Relaxed structures: Si7C4Ge3

Hydrostatic pressure was applied to Si7C4Ge3. The atoms and the lattice relaxed at each pressure.

Si7C4Ge3 (R3m), unstable to distortion according to a learned potential, relaxed in rev-vdW-DF2 (VASP):
{"group": "R3m", "cell": {"a": 3.048, "c": 74.936}, "sites": [["C", "3a", 0, 0, 0.2504], ["C", "3a", 0, 0, 0.5498], ["C", "3a", 0, 0, 0.7756], ["C", "3a", 0, 0, 0.9508], ["Ge", "3a", 0, 0, 0.1742], ["Ge", "3a", 0, 0, 0.4011], ["Ge", "3a", 0, 0, 0.6702], ["Si", "3a", 0, 0, 0.2076], ["Si", "3a", 0, 0, 0.2755], ["Si", "3a", 0, 0, 0.4347], ["Si", "3a", 0, 0, 0.575], ["Si", "3a", 0, 0, 0.7072], ["Si", "3a", 0, 0, 0.8019], ["Si", "3a", 0, 0, 0.9761]]}

Si7C4Ge3 (R3m), unstable to distortion according to a learned potential, relaxed in LDA (CP2K):
{"group": "R3m", "cell": {"a": 3.004, "c": 72.992}, "sites": [["C", "3a", 0, 0, 0.0494], ["C", "3a", 0, 0, 0.2233], ["C", "3a", 0, 0, 0.4514], ["C", "3a", 0, 0, 0.7502], ["Ge", "3a", 0, 0, 0.3291], ["Ge", "3a", 0, 0, 0.5982], ["Ge", "3a", 0, 0, 0.8273], ["Si", "3a", 0, 0, 0.0237], ["Si", "3a", 0, 0, 0.1965], ["Si", "3a", 0, 0, 0.2925], ["Si", "3a", 0, 0, 0.4258], ["Si", "3a", 0, 0, 0.5643], ["Si", "3a", 0, 0, 0.7247], ["Si", "3a", 0, 0, 0.7936]]}

Si7C4Ge3 (R3m), at 0.5 GPa, relaxed in rev-vdW-DF2 (VASP):
{"group": "R3m", "cell": {"a": 3.044, "c": 74.727}, "sites": [["C", "3a", 0, 0, 0.0492], ["C", "3a", 0, 0, 0.2243], ["C", "3a", 0, 0, 0.4504], ["C", "3a", 0, 0, 0.7496], ["Ge", "3a", 0, 0, 0.3296], ["Ge", "3a", 0, 0, 0.5989], ["Ge", "3a", 0, 0, 0.826], ["Si", "3a", 0, 0, 0.0239], ["Si", "3a", 0, 0, 0.1979], ["Si", "3a", 0, 0, 0.2929], ["Si", "3a", 0, 0, 0.4251], ["Si", "3a", 0, 0, 0.5653], ["Si", "3a", 0, 0, 0.7245], ["Si", "3a", 0, 0, 0.7925]]}

Si7C4Ge3 (R3m), at 0.5 GPa, relaxed in LDA (CP2K):
{"group": "R3m", "cell": {"a": 3.0, "c": 72.853}, "sites": [["C", "3a", 0, 0, 0.2498], ["C", "3a", 0, 0, 0.5486], ["C", "3a", 0, 0, 0.7767], ["C", "3a", 0, 0, 0.9507], ["Ge", "3a", 0, 0, 0.1726], ["Ge", "3a", 0, 0, 0.4018], ["Ge", "3a", 0, 0, 0.671], ["Si", "3a", 0, 0, 0.2063], ["Si", "3a", 0, 0, 0.2753], ["Si", "3a", 0, 0, 0.4357], ["Si", "3a", 0, 0, 0.5742], ["Si", "3a", 0, 0, 0.7074], ["Si", "3a", 0, 0, 0.8036], ["Si", "3a", 0, 0, 0.9764]]}

Si7C4Ge3 (R3m), at 1 GPa, relaxed in rev-vdW-DF2 (VASP):
{"group": "R3m", "cell": {"a": 3.041, "c": 74.257}, "sites": [["C", "3a", 0, 0, 0.25], ["C", "3a", 0, 0, 0.5491], ["C", "3a", 0, 0, 0.7762], ["C", "3a", 0, 0, 0.9507], ["Ge", "3a", 0, 0, 0.1733], ["Ge", "3a", 0, 0, 0.4015], ["Ge", "3a", 0, 0, 0.6705], ["Si", "3a", 0, 0, 0.2069], ["Si", "3a", 0, 0, 0.2753], ["Si", "3a", 0, 0, 0.4353], ["Si", "3a", 0, 0, 0.5745], ["Si", "3a", 0, 0, 0.7074], ["Si", "3a", 0, 0, 0.8029], ["Si", "3a", 0, 0, 0.9762]]}

Si7C4Ge3 (R3m), at 1 GPa, relaxed in LDA (CP2K):
{"group": "R3m", "cell": {"a": 2.996, "c": 72.733}, "sites": [["C", "3a", 0, 0, 0.2498], ["C", "3a", 0, 0, 0.5485], ["C", "3a", 0, 0, 0.7767], ["C", "3a", 0, 0, 0.9507], ["Ge", "3a", 0, 0, 0.1725], ["Ge", "3a", 0, 0, 0.4018], ["Ge", "3a", 0, 0, 0.6711], ["Si", "3a", 0, 0, 0.2063], ["Si", "3a", 0, 0, 0.2753], ["Si", "3a", 0, 0, 0.4357], ["Si", "3a", 0, 0, 0.5742], ["Si", "3a", 0, 0, 0.7074], ["Si", "3a", 0, 0, 0.8036], ["Si", "3a", 0, 0, 0.9764]]}

Si7C4Ge3 (R3m), at 1.5 GPa, relaxed in rev-vdW-DF2 (VASP):
{"group": "R3m", "cell": {"a": 3.037, "c": 73.929}, "sites": [["C", "3a", 0, 0, 0.0494], ["C", "3a", 0, 0, 0.2234], ["C", "3a", 0, 0, 0.4512], ["C", "3a", 0, 0, 0.7502], ["Ge", "3a", 0, 0, 0.3293], ["Ge", "3a", 0, 0, 0.5982], ["Ge", "3a", 0, 0, 0.8272], ["Si", "3a", 0, 0, 0.0238], ["Si", "3a", 0, 0, 0.1966], ["Si", "3a", 0, 0, 0.2925], ["Si", "3a", 0, 0, 0.4257], ["Si", "3a", 0, 0, 0.5643], ["Si", "3a", 0, 0, 0.7248], ["Si", "3a", 0, 0, 0.7935]]}

Si7C4Ge3 (R3m), at 1.5 GPa, relaxed in LDA (CP2K):
{"group": "R3m", "cell": {"a": 2.993, "c": 72.606}, "sites": [["C", "3a", 0, 0, 0.2497], ["C", "3a", 0, 0, 0.5485], ["C", "3a", 0, 0, 0.7768], ["C", "3a", 0, 0, 0.9507], ["Ge", "3a", 0, 0, 0.1724], ["Ge", "3a", 0, 0, 0.4018], ["Ge", "3a", 0, 0, 0.6711], ["Si", "3a", 0, 0, 0.2062], ["Si", "3a", 0, 0, 0.2753], ["Si", "3a", 0, 0, 0.4357], ["Si", "3a", 0, 0, 0.5742], ["Si", "3a", 0, 0, 0.7074], ["Si", "3a", 0, 0, 0.8037], ["Si", "3a", 0, 0, 0.9765]]}
